Relaxed structures: HfTa2NbN4

In HfTa2NbN4, one Hf atom in 4 was replaced by Ti, Zr or W. All runs used one cell of 32 atoms, in which the atoms and the lattice relaxed.

HfTa2NbN4 (P-6m2), relaxed in PBEsol (Quantum ESPRESSO):
{"group": "P-6m2", "cell": {"a": 2.983, "c": 11.039}, "sites": [["Hf", "1d", "1/3", "2/3", 0.5], ["N", "2g", 0, 0, 0.1254], ["N", "2g", 0, 0, 0.3702], ["Nb", "1c", "1/3", "2/3", 0], ["Ta", "2i", "2/3", "1/3", 0.25]]}

Ti substituting for Hf in HfTa2NbN4 (P-6m2), 1 in 4, relaxed in PBEsol (Quantum ESPRESSO):
{"group": "P-6m2", "cell": {"a": 5.947, "c": 10.992}, "sites": [["Hf", "3k", 0.5007, 0.0013, 0.5], ["N", "2h", "1/3", "2/3", 0.1258], ["N", "2h", "1/3", "2/3", 0.3713], ["N", "6n", 0.3293, 0.1646, 0.3726], ["N", "6n", 0.3336, 0.1668, 0.126], ["Nb", "1a", 0, 0, 0], ["Nb", "3j", 0.0001, 0.5001, 0], ["Ta", "2i", "2/3", "1/3", 0.2513], ["Ta", "6n", 0.1662, 0.3323, 0.2514], ["Ti", "1b", 0, 0, 0.5]]}

Zr substituting for Hf in HfTa2NbN4 (P-6m2), 1 in 4, relaxed in PBEsol (Quantum ESPRESSO):
{"group": "P-6m2", "cell": {"a": 5.97, "c": 11.044}, "sites": [["Hf", "3k", 0.5002, 0.0004, 0.5], ["N", "2h", "1/3", "2/3", 0.1254], ["N", "2h", "1/3", "2/3", 0.3703], ["N", "6n", 0.333, 0.1665, 0.1252], ["N", "6n", 0.336, 0.168, 0.3694], ["Nb", "1a", 0, 0, 0], ["Nb", "3j", 0.0001, 0.5, 0], ["Ta", "2i", "2/3", "1/3", 0.2493], ["Ta", "6n", 0.1666, 0.3332, 0.2501], ["Zr", "1b", 0, 0, 0.5]]}

W substituting for Hf in HfTa2NbN4 (P-6m2), 1 in 4, relaxed in PBEsol (Quantum ESPRESSO):
{"group": "P-6m2", "cell": {"a": 5.938, "c": 11.053}, "sites": [["Hf", "3k", 0.0007, 0.5003, 0.5], ["N", "2h", "1/3", "2/3", 0.1248], ["N", "2h", "1/3", "2/3", 0.3702], ["N", "6n", 0.3271, 0.1636, 0.3722], ["N", "6n", 0.3346, 0.1673, 0.1256], ["Nb", "1a", 0, 0, 0], ["Nb", "3j", 0.5001, 0.0002, 0], ["Ta", "2i", "2/3", "1/3", 0.2505], ["Ta", "6n", 0.1666, 0.3332, 0.2494], ["W", "1b", 0, 0, 0.5]]}
